Relaxed structures: NaSbO3

Films of NaSbO3 with (10-11) faces were cut to different thicknesses. Each has the bulk's composition, and bare surfaces. The in-plane lattice was held at the bulk's, and all atoms relaxed.

NaSbO3 (R-3), relaxed in PBE (VASP):
{"group": "R-3", "cell": {"a": 5.385, "c": 16.263}, "sites": [["Na", "6c", 0, 0, 0.3619], ["O", "18f", 0.01, 0.3893, 0.4298], ["Sb", "6c", 0, 0, 0.1612]]}

The (10-11) surface of NaSbO3 (R-3), 4.5 Å film, relaxed in PBE (VASP):
10
Lattice="6.2491 0.0001 0 -2.3199 4.8592 0 0 0 16.9549" pbc="T T F"
O 0.912 3.392 6.622
Na 0.831 1.068 6.822
O 4.77 1.05 7.354
Sb 2.063 3.977 7.966
O 4.046 3.824 8.056
O 2.203 2.143 8.899
Sb 4.186 1.99 8.988
O 3.799 0.058 9.601
Na 1.489 0.039 10.133
O -0.912 2.575 10.333

The (10-11) surface of NaSbO3 (R-3), 9.0 Å film, relaxed in PBE (VASP):
20
Lattice="6.2491 0.0001 0 -2.3199 4.8592 0 0 0 21.4518" pbc="T T F"
O 1.003 3.825 6.389
Na 1.434 0.346 6.781
O 5.033 1.033 7.691
Sb 2.129 3.944 7.874
O 2.149 1.967 8.349
O 4.07 3.697 8.457
Sb 3.991 1.807 9.202
O 1.199 4.671 9.476
Na 1.082 0.516 9.945
O -0.708 1.92 10.471
O 3.028 2.172 10.98
Na 1.238 3.575 11.507
O -1.199 4.279 11.976
Sb 4.578 2.284 12.25
O 4.499 0.394 12.995
O 0.171 2.124 13.103
Sb 0.191 0.147 13.578
O 3.536 3.059 13.761
Na 0.886 3.745 14.671
O 1.317 0.266 15.063

The (10-11) surface of NaSbO3 (R-3), 13.5 Å film, relaxed in PBE (VASP):
30
Lattice="6.2491 0.0001 0 -2.3199 4.8592 0 0 0 25.9488" pbc="T T F"
O 0.985 3.817 6.395
Na 1.413 0.347 6.813
O 5.014 1.033 7.685
Sb 2.116 3.942 7.875
O 2.134 1.971 8.372
O 4.058 3.702 8.468
Sb 3.985 1.808 9.201
O 1.186 4.674 9.473
Na 1.089 0.462 10.041
O -0.691 1.943 10.455
O 3.034 2.152 10.987
Na 1.175 3.477 11.425
O -1.23 4.189 12.117
Sb 4.592 2.193 12.247
O 4.478 0.256 12.796
O 0.162 1.96 13.153
Sb 0.048 0.022 13.701
O 3.55 2.886 13.832
Na 1.145 3.598 14.524
O 1.606 0.063 14.962
O 5.331 0.272 15.494
Na 3.551 1.753 15.907
O 1.134 2.4 16.476
Sb 0.655 0.407 16.748
O 4.511 3.372 17.48
O 2.506 0.245 17.577
Sb 0.204 3.132 18.073
O -0.374 1.183 18.264
Na 3.227 1.868 19.136
O 1.335 3.258 19.553

The (10-11) surface of NaSbO3 (R-3), 18.0 Å film, relaxed in PBE (VASP):
40
Lattice="6.2491 0.0001 0 -2.3199 4.8592 0 0 0 30.4458" pbc="T T F"
O 0.983 3.817 6.404
Na 1.412 0.346 6.817
O 5.017 1.031 7.69
Sb 2.116 3.941 7.883
O 2.137 1.968 8.374
O 4.06 3.702 8.472
Sb 3.987 1.808 9.205
O 1.192 4.674 9.483
Na 1.092 0.467 10.04
O -0.688 1.947 10.46
O 3.035 2.158 10.987
Na 1.18 3.488 11.453
O -1.234 4.198 12.116
Sb 4.593 2.201 12.247
O 4.474 0.269 12.808
O 0.159 1.971 13.168
Sb 0.045 0.029 13.7
O 3.544 2.895 13.825
Na 1.142 3.531 14.633
O 1.624 0.087 14.95
O 5.336 0.252 15.495
Na 3.498 1.667 15.813
O 1.096 2.304 16.621
Sb 0.665 0.31 16.745
O 4.481 3.228 17.278
O 2.485 0.07 17.638
Sb 0.047 2.997 18.198
O -0.375 1.001 18.33
Na 3.46 1.711 18.992
O 1.605 3.041 19.458
O -0.921 3.251 19.986
Na 3.548 4.731 20.405
O 3.448 0.524 20.962
Sb 0.653 3.39 21.241
O 0.58 1.496 21.974
O 2.503 3.23 22.072
Sb 2.524 1.257 22.563
O -0.377 4.167 22.756
Na 3.228 4.852 23.629
O 3.657 1.381 24.041
